Relaxed structures: WO3

The amount of Mn in WO3 was varied, by putting it in place of one W atom in cells of 36 and 24 atoms. In each cell the atoms and the lattice relaxed.

WO3 (P6/mmm), relaxed in PBEsol+U (SIESTA):
{"group": "P6/mmm", "cell": {"a": 7.405, "c": 3.809}, "sites": [["O", "3g", 0, 0.5, 0.5], ["O", "6l", 0.2143, 0.4286, 0], ["W", "3f", 0, 0.5, 0]]}

Mn substituting for W in WO3 (P6/mmm), 11.1% Mn, spin-polarized, relaxed in r2SCAN (our DFT code):
{"group": "C2/m", "cell": {"a": 10.565, "b": 12.68, "c": 8.289, "beta": 106.76}, "sites": [["Mn", "2b", 0, 0.5, 0], ["O", "2c", 0, 0, 0.5], ["O", "4e", 0.25, 0.25, 0], ["O", "4g", 0, 0.2142, 0], ["O", "4i", 0.1633, 0.5, 0.1619], ["O", "8j", 0.0592, 0.3965, 0.8826], ["O", "8j", 0.0845, 0.253, 0.3327], ["O", "8j", 0.1036, 0.1078, 0.784], ["O", "8j", 0.1658, 0.2886, 0.6669], ["O", "8j", 0.2215, 0.1069, 0.5454], ["W", "4f", 0.25, 0.25, 0.5], ["W", "4i", 0.1754, 0, 0.6891], ["W", "8j", 0.0823, 0.2602, 0.8359]]}

Mn substituting for W in WO3 (P6/mmm), 11.1% Mn, spin-polarized, relaxed in PBEsol (our DFT code) (doubtful):
{"group": "C2/m", "cell": {"a": 10.572, "b": 12.63, "c": 8.3, "beta": 107.2}, "sites": [["Mn", "2b", 0, 0.5, 0], ["O", "2c", 0, 0, 0.5], ["O", "4e", 0.25, 0.25, 0], ["O", "4g", 0, 0.2202, 0], ["O", "4i", 0.1672, 0.5, 0.1628], ["O", "8j", 0.0562, 0.3978, 0.8866], ["O", "8j", 0.0829, 0.2528, 0.3348], ["O", "8j", 0.104, 0.1098, 0.7876], ["O", "8j", 0.1677, 0.2907, 0.6684], ["O", "8j", 0.2236, 0.1079, 0.5497], ["W", "4f", 0.25, 0.25, 0.5], ["W", "4i", 0.1678, 0, 0.6792], ["W", "8j", 0.0837, 0.2575, 0.8332]]}

Mn substituting for W in WO3 (P6/mmm), 11.1% Mn, spin-polarized, relaxed in r2SCAN+rVV10 (our DFT code):
{"group": "C2/m", "cell": {"a": 10.547, "b": 12.654, "c": 8.275, "beta": 106.75}, "sites": [["Mn", "2b", 0, 0.5, 0], ["O", "2c", 0, 0, 0.5], ["O", "4e", 0.25, 0.25, 0], ["O", "4g", 0, 0.2139, 0], ["O", "4i", 0.1633, 0.5, 0.162], ["O", "8j", 0.0594, 0.3968, 0.8825], ["O", "8j", 0.0847, 0.2533, 0.3326], ["O", "8j", 0.103, 0.1079, 0.784], ["O", "8j", 0.1657, 0.289, 0.6668], ["O", "8j", 0.2211, 0.1066, 0.5448], ["W", "4f", 0.25, 0.25, 0.5], ["W", "4i", 0.1752, 0, 0.6891], ["W", "8j", 0.0823, 0.2602, 0.8359]]}

Mn substituting for W in WO3 (P6/mmm), 11.1% Mn, spin-polarized, relaxed in HISS (our DFT code):
{"group": "C2/m", "cell": {"a": 10.498, "b": 12.515, "c": 8.229, "beta": 106.24}, "sites": [["Mn", "2b", 0, 0.5, 0], ["O", "2c", 0, 0, 0.5], ["O", "4e", 0.25, 0.25, 0], ["O", "4g", 0, 0.2127, 0], ["O", "4i", 0.1581, 0.5, 0.1589], ["O", "8j", 0.0599, 0.3961, 0.883], ["O", "8j", 0.0858, 0.254, 0.3322], ["O", "8j", 0.1034, 0.1059, 0.781], ["O", "8j", 0.1649, 0.2883, 0.6662], ["O", "8j", 0.2183, 0.1052, 0.543], ["W", "4f", 0.25, 0.25, 0.5], ["W", "4i", 0.1862, 0, 0.6976], ["W", "8j", 0.0822, 0.2599, 0.8361]]}

Mn substituting for W in WO3 (P6/mmm), 16.7% Mn, spin-polarized, relaxed in r2SCAN (our DFT code):
{"group": "Cmmm", "cell": {"a": 7.38, "b": 12.609, "c": 7.565}, "sites": [["Mn", "2b", 0, 0.5, 0], ["O", "4i", 0, 0.2103, 0], ["O", "4j", 0, 0.2139, 0.5], ["O", "4l", 0, 0.5, 0.2514], ["O", "8m", 0.25, 0.25, 0.2505], ["O", "8p", 0.1715, 0.3927, 0], ["O", "8q", 0.1821, 0.3936, 0.5], ["W", "2c", 0, 0.5, 0.5], ["W", "4e", 0.25, 0.25, 0], ["W", "4f", 0.25, 0.25, 0.5]]}

Mn substituting for W in WO3 (P6/mmm), 16.7% Mn, spin-polarized, relaxed in PBEsol (our DFT code):
{"group": "Cmmm", "cell": {"a": 7.389, "b": 12.541, "c": 7.552}, "sites": [["Mn", "2b", 0, 0.5, 0], ["O", "4i", 0, 0.2115, 0], ["O", "4j", 0, 0.214, 0.5], ["O", "4l", 0, 0.5, 0.2509], ["O", "8m", 0.25, 0.25, 0.2481], ["O", "8p", 0.1666, 0.3953, 0], ["O", "8q", 0.1828, 0.3933, 0.5], ["W", "2c", 0, 0.5, 0.5], ["W", "4e", 0.25, 0.25, 0], ["W", "4f", 0.25, 0.25, 0.5]]}

Mn substituting for W in WO3 (P6/mmm), 16.7% Mn, spin-polarized, relaxed in r2SCAN+rVV10 (our DFT code):
{"group": "Cmmm", "cell": {"a": 7.368, "b": 12.583, "c": 7.552}, "sites": [["Mn", "2b", 0, 0.5, 0], ["O", "4i", 0, 0.21, 0], ["O", "4j", 0, 0.2137, 0.5], ["O", "4l", 0, 0.5, 0.2509], ["O", "8m", 0.25, 0.25, 0.2505], ["O", "8p", 0.1716, 0.3929, 0], ["O", "8q", 0.1825, 0.3938, 0.5], ["W", "2c", 0, 0.5, 0.5], ["W", "4e", 0.25, 0.25, 0], ["W", "4f", 0.25, 0.25, 0.5]]}

Mn substituting for W in WO3 (P6/mmm), 16.7% Mn, spin-polarized, relaxed in PBEsol+U (SIESTA):
{"group": "Cmmm", "cell": {"a": 7.387, "b": 12.704, "c": 7.599}, "sites": [["Mn", "2b", 0, 0.5, 0], ["O", "4i", 0, 0.2091, 0], ["O", "4j", 0, 0.2137, 0.5], ["O", "4l", 0, 0.5, 0.2515], ["O", "8m", 0.25, 0.25, 0.2514], ["O", "8p", 0.1748, 0.392, 0], ["O", "8q", 0.1813, 0.3933, 0.5], ["W", "2c", 0, 0.5, 0.5], ["W", "4e", 0.25, 0.25, 0], ["W", "4f", 0.25, 0.25, 0.5]]}
